Computed properties of SrCaRhGa (R3m)

The starting structure is a calculated one from the Alexandria database (agm005189907).

Method
We optimised the atoms and lattice with plane-wave r2SCAN in our DFT code, keeping the symmetry. For comparison we relaxed it with PBEsol (our DFT code).

Computing times, on virtual CPUs of a shared AMD EPYC server
Method | k-points | One run
r2SCAN (our DFT code) | 11×11×11 | 1.8 min on 1 CPU
PBEsol (our DFT code) | 11×11×11 | 78 s on 1 CPU
MS-B86bl (VASP) | 11×11×11 | not given
r2SCAN+rVV10 (our DFT code) | 11×11×11 | 79 s on 4 CPUs
HSE06 (our DFT code) | 9×9×9 | 55 s on 8 CPUs
HISS+SOC (our DFT code) | 9×9×9 | 4.3 min on 16 CPUs
PBEsol+DMFT (w2dynamics) | 10×10×10 | not given
One run is the wall time to compute the 4-atom cell from scratch, at fixed geometry with those k-points, plus any analysis of its bands, orbitals and charges, which differs between methods. DMFT's k-points and times are for primitive cells, which can have fewer atoms, and one run covers its bands and all the iterations of its loop.

The plasma energy is the unscreened one, from the bands' slopes on the Fermi surface, which was sampled on a fine grid of its own, and not on the k-mesh. It is not the plasmon's energy, which is shifted by transitions between bands. Among metals that have been measured, Drude fits to optical data mostly come within 10% of such values for simple and noble metals. They are up to about 40% lower for transition metals and their compounds, and lower still for strongly correlated ones. The mean over directions is a root mean square. The resistivity is only the part that phonons cause in a perfect, ordered crystal, by the Boltzmann equation with harmonic phonons and no thermal expansion. In tests, half of 74 compounds measured 1.1 to 2 times r2SCAN's value, or 1.2 to 2.1 times PBEsol's, in part from their defects. A quarter measured more, carbides often several times as much, and a few about a third less than was computed. The mean over directions is the inverse of the mean conductivity, and is near a polycrystal's value.

Structure
The crystal is trigonal (R3m). Its primitive cell in fractional coordinates:
a, b, c = 4.26, 4.26, 8.187 Å; α, β, γ = 105.08°, 90°, 60°
Ca 0.826 0.3479 0.5219
Ga 0.2399 0.5202 0.2803
Sr 0.9987 0.0027 0.004
Rh 0.574 0.852 0.2779

Properties
Method | Formation energy (eV/atom) | Volume per atom (Å³) | Resistivity from phonons at 300 K (mean over directions), in μΩ cm | Drude plasma energy (mean over directions), in eV
r2SCAN | −0.533 | 30.67 | 25.9 | 4.09
PBEsol | −0.464 | 29.59 | 28.9 | 3.88

It has no band gap in r2SCAN. It has none in HSE06 or HISS+SOC either. Dynamical mean-field theory (PBEsol+DMFT in w2dynamics; U = 4.5 eV and J = 0.67 eV on Rh d) describes the paramagnet at 600 K. Such results depend on U and J. The paramagnet is a Fermi liquid. It has a mass enhancement of 1.0 and no large unscreened d moment.

Stability
At 0 K, r2SCAN finds no imaginary vibration in a supercell of 256 atoms.